Relaxed structures: Fe3Pt12Al

Biaxial strain was applied to Fe3Pt12Al in the (001) plane. Positive strain is tensile. The atoms and the rest of the lattice relaxed, so that the only stress is the imposed one.

Fe3Pt12Al (P4/mmm), spin-polarized, relaxed in PBEsol:
{"group": "P4/mmm", "cell": {"a": 3.869, "c": 15.374}, "sites": [["Al", "1b", 0, 0, 0.5], ["Fe", "1a", 0, 0, 0], ["Fe", "2g", 0, 0, 0.2479], ["Pt", "1c", 0.5, 0.5, 0], ["Pt", "1d", 0.5, 0.5, 0.5], ["Pt", "2h", 0.5, 0.5, 0.2493], ["Pt", "4i", 0, 0.5, 0.1243], ["Pt", "4i", 0, 0.5, 0.3735]]}

Fe3Pt12Al (P4/mmm), spin-polarized, relaxed in HSE06 (doubtful):
{"group": "P4/mmm", "cell": {"a": 3.9, "c": 15.422}, "sites": [["Al", "1b", 0, 0, 0.5], ["Fe", "1a", 0, 0, 0], ["Fe", "2g", 0, 0, 0.2489], ["Pt", "1c", 0.5, 0.5, 0], ["Pt", "1d", 0.5, 0.5, 0.5], ["Pt", "2h", 0.5, 0.5, 0.2496], ["Pt", "4i", 0, 0.5, 0.1246], ["Pt", "4i", 0, 0.5, 0.3742]]}

Fe3Pt12Al (P4/mmm), +0.75% biaxial strain in the (001) plane, spin-polarized, relaxed in PBEsol:
{"group": "P4/mmm", "cell": {"a": 3.898, "c": 15.239}, "sites": [["Al", "1b", 0, 0, 0.5], ["Fe", "1a", 0, 0, 0], ["Fe", "2g", 0, 0, 0.2478], ["Pt", "1c", 0.5, 0.5, 0], ["Pt", "1d", 0.5, 0.5, 0.5], ["Pt", "2h", 0.5, 0.5, 0.2492], ["Pt", "4i", 0, 0.5, 0.1243], ["Pt", "4i", 0, 0.5, 0.3735]]}

Fe3Pt12Al (P4/mmm), +0.75% biaxial strain in the (001) plane, spin-polarized, relaxed in HSE06 (doubtful):
{"group": "P4/mmm", "cell": {"a": 3.929, "c": 15.286}, "sites": [["Al", "1b", 0, 0, 0.5], ["Fe", "1a", 0, 0, 0], ["Fe", "2g", 0, 0, 0.249], ["Pt", "1c", 0.5, 0.5, 0], ["Pt", "1d", 0.5, 0.5, 0.5], ["Pt", "2h", 0.5, 0.5, 0.2496], ["Pt", "4i", 0, 0.5, 0.1247], ["Pt", "4i", 0, 0.5, 0.3743]]}

Fe3Pt12Al (P4/mmm), +1.5% biaxial strain in the (001) plane, spin-polarized, relaxed in PBEsol:
{"group": "P4/mmm", "cell": {"a": 3.927, "c": 15.099}, "sites": [["Al", "1b", 0, 0, 0.5], ["Fe", "1a", 0, 0, 0], ["Fe", "2g", 0, 0, 0.2478], ["Pt", "1c", 0.5, 0.5, 0], ["Pt", "1d", 0.5, 0.5, 0.5], ["Pt", "2h", 0.5, 0.5, 0.2492], ["Pt", "4i", 0, 0.5, 0.1243], ["Pt", "4i", 0, 0.5, 0.3735]]}

Fe3Pt12Al (P4/mmm), +1.5% biaxial strain in the (001) plane, spin-polarized, relaxed in HSE06 (doubtful):
{"group": "P4/mmm", "cell": {"a": 3.959, "c": 15.155}, "sites": [["Al", "1b", 0, 0, 0.5], ["Fe", "1a", 0, 0, 0], ["Fe", "2g", 0, 0, 0.2489], ["Pt", "1c", 0.5, 0.5, 0], ["Pt", "1d", 0.5, 0.5, 0.5], ["Pt", "2h", 0.5, 0.5, 0.2495], ["Pt", "4i", 0, 0.5, 0.1246], ["Pt", "4i", 0, 0.5, 0.3742]]}

Fe3Pt12Al (P4/mmm), +2.25% biaxial strain in the (001) plane, spin-polarized, relaxed in PBEsol:
{"group": "P4/mmm", "cell": {"a": 3.956, "c": 14.954}, "sites": [["Al", "1b", 0, 0, 0.5], ["Fe", "1a", 0, 0, 0], ["Fe", "2g", 0, 0, 0.2477], ["Pt", "1c", 0.5, 0.5, 0], ["Pt", "1d", 0.5, 0.5, 0.5], ["Pt", "2h", 0.5, 0.5, 0.2491], ["Pt", "4i", 0, 0.5, 0.1243], ["Pt", "4i", 0, 0.5, 0.3735]]}

Fe3Pt12Al (P4/mmm), +2.25% biaxial strain in the (001) plane, spin-polarized, relaxed in HSE06 (doubtful):
{"group": "P4/mmm", "cell": {"a": 3.988, "c": 15.018}, "sites": [["Al", "1b", 0, 0, 0.5], ["Fe", "1a", 0, 0, 0], ["Fe", "2g", 0, 0, 0.2486], ["Pt", "1c", 0.5, 0.5, 0], ["Pt", "1d", 0.5, 0.5, 0.5], ["Pt", "2h", 0.5, 0.5, 0.2493], ["Pt", "4i", 0, 0.5, 0.1246], ["Pt", "4i", 0, 0.5, 0.3742]]}

Fe3Pt12Al (P4/mmm), +2.25% biaxial strain in the (001) plane, other dimensions held, spin-polarized, relaxed in PBEsol:
{"group": "P4/mmm", "cell": {"a": 3.956, "c": 15.375}, "sites": [["Al", "1b", 0, 0, 0.5], ["Fe", "1a", 0, 0, 0], ["Fe", "2g", 0, 0, 0.2478], ["Pt", "1c", 0.5, 0.5, 0], ["Pt", "1d", 0.5, 0.5, 0.5], ["Pt", "2h", 0.5, 0.5, 0.2491], ["Pt", "4i", 0, 0.5, 0.1243], ["Pt", "4i", 0, 0.5, 0.3733]]}

Fe3Pt12Al (P4/mmm), +2.25% biaxial strain in the (001) plane, other dimensions held, spin-polarized, relaxed in HSE06 (doubtful):
{"group": "P4/mmm", "cell": {"a": 3.988, "c": 15.42}, "sites": [["Al", "1b", 0, 0, 0.5], ["Fe", "1a", 0, 0, 0], ["Fe", "2g", 0, 0, 0.2488], ["Pt", "1c", 0.5, 0.5, 0], ["Pt", "1d", 0.5, 0.5, 0.5], ["Pt", "2h", 0.5, 0.5, 0.2495], ["Pt", "4i", 0, 0.5, 0.1247], ["Pt", "4i", 0, 0.5, 0.3741]]}
